Relaxed structures: MnNiCu2

In MnNiCu2, one Mn atom in 9 was replaced by V or Fe. All runs used one cell of 36 atoms, in which the atoms and the lattice relaxed.

MnNiCu2 (I4/mmm), spin-polarized, relaxed in r2SCAN:
{"group": "I4/mmm", "cell": {"a": 3.544, "c": 7.518}, "sites": [["Cu", "4d", 0, 0.5, 0.25], ["Mn", "2a", 0, 0, 0], ["Ni", "2b", 0, 0, 0.5]]}

MnNiCu2 (I4/mmm), spin-polarized, relaxed in r2SCAN+rVV10:
{"group": "I4/mmm", "cell": {"a": 3.529, "c": 7.486}, "sites": [["Cu", "4d", 0, 0.5, 0.25], ["Mn", "2a", 0, 0, 0], ["Ni", "2b", 0, 0, 0.5]]}

V substituting for Mn in MnNiCu2 (I4/mmm), 1 in 9, spin-polarized, relaxed in r2SCAN:
{"group": "I4/mmm", "cell": {"a": 10.592, "c": 7.563}, "sites": [["Cu", "4d", 0, 0.5, 0.25], ["Cu", "16k", 0.1668, 0.3332, 0.25], ["Cu", "16n", 0, 0.1663, 0.251], ["Mn", "8h", 0.1671, 0.1671, 0.5], ["Mn", "8i", 0, 0.3344, 0], ["Ni", "2b", 0, 0, 0.5], ["Ni", "8h", 0.1626, 0.1626, 0], ["Ni", "8j", 0, 0.3333, 0.5], ["V", "2a", 0, 0, 0]]}

V substituting for Mn in MnNiCu2 (I4/mmm), 1 in 9, spin-polarized, relaxed in PBEsol:
{"group": "I4/mmm", "cell": {"a": 10.521, "c": 7.446}, "sites": [["Cu", "4d", 0, 0.5, 0.25], ["Cu", "16k", 0.1667, 0.3333, 0.25], ["Cu", "16n", 0, 0.1664, 0.2518], ["Mn", "8h", 0.167, 0.167, 0.5], ["Mn", "8i", 0, 0.3337, 0], ["Ni", "2b", 0, 0, 0.5], ["Ni", "8h", 0.1628, 0.1628, 0], ["Ni", "8j", 0, 0.3338, 0.5], ["V", "2a", 0, 0, 0]]}

V substituting for Mn in MnNiCu2 (I4/mmm), 1 in 9, spin-polarized, relaxed in r2SCAN+rVV10:
{"group": "I4/mmm", "cell": {"a": 10.55, "c": 7.529}, "sites": [["Cu", "4d", 0, 0.5, 0.25], ["Cu", "16k", 0.1668, 0.3332, 0.25], ["Cu", "16n", 0, 0.1663, 0.2511], ["Mn", "8h", 0.1671, 0.1671, 0.5], ["Mn", "8i", 0, 0.3343, 0], ["Ni", "2b", 0, 0, 0.5], ["Ni", "8h", 0.1627, 0.1627, 0], ["Ni", "8j", 0, 0.3333, 0.5], ["V", "2a", 0, 0, 0]]}

Fe substituting for Mn in MnNiCu2 (I4/mmm), 1 in 9, spin-polarized, relaxed in r2SCAN:
{"group": "I4/mmm", "cell": {"a": 10.611, "c": 7.515}, "sites": [["Cu", "4d", 0, 0.5, 0.25], ["Cu", "16k", 0.1668, 0.3332, 0.25], ["Cu", "16n", 0, 0.1656, 0.2491], ["Fe", "2a", 0, 0, 0], ["Mn", "8h", 0.1667, 0.1667, 0.5], ["Mn", "8i", 0, 0.3339, 0], ["Ni", "2b", 0, 0, 0.5], ["Ni", "8h", 0.1641, 0.1641, 0], ["Ni", "8j", 0, 0.3328, 0.5]]}

Fe substituting for Mn in MnNiCu2 (I4/mmm), 1 in 9, spin-polarized, relaxed in PBEsol:
{"group": "I4/mmm", "cell": {"a": 10.527, "c": 7.414}, "sites": [["Cu", "4d", 0, 0.5, 0.25], ["Cu", "16k", 0.1667, 0.3333, 0.25], ["Cu", "16n", 0, 0.1658, 0.2493], ["Fe", "2a", 0, 0, 0], ["Mn", "8h", 0.1668, 0.1668, 0.5], ["Mn", "8i", 0, 0.3336, 0], ["Ni", "2b", 0, 0, 0.5], ["Ni", "8h", 0.1649, 0.1649, 0], ["Ni", "8j", 0, 0.3328, 0.5]]}

Fe substituting for Mn in MnNiCu2 (I4/mmm), 1 in 9, spin-polarized, relaxed in r2SCAN+rVV10:
{"group": "I4/mmm", "cell": {"a": 10.569, "c": 7.483}, "sites": [["Cu", "4d", 0, 0.5, 0.25], ["Cu", "16k", 0.1668, 0.3332, 0.25], ["Cu", "16n", 0, 0.1656, 0.2491], ["Fe", "2a", 0, 0, 0], ["Mn", "8h", 0.1667, 0.1667, 0.5], ["Mn", "8i", 0, 0.3339, 0], ["Ni", "2b", 0, 0, 0.5], ["Ni", "8h", 0.1642, 0.1642, 0], ["Ni", "8j", 0, 0.3328, 0.5]]}
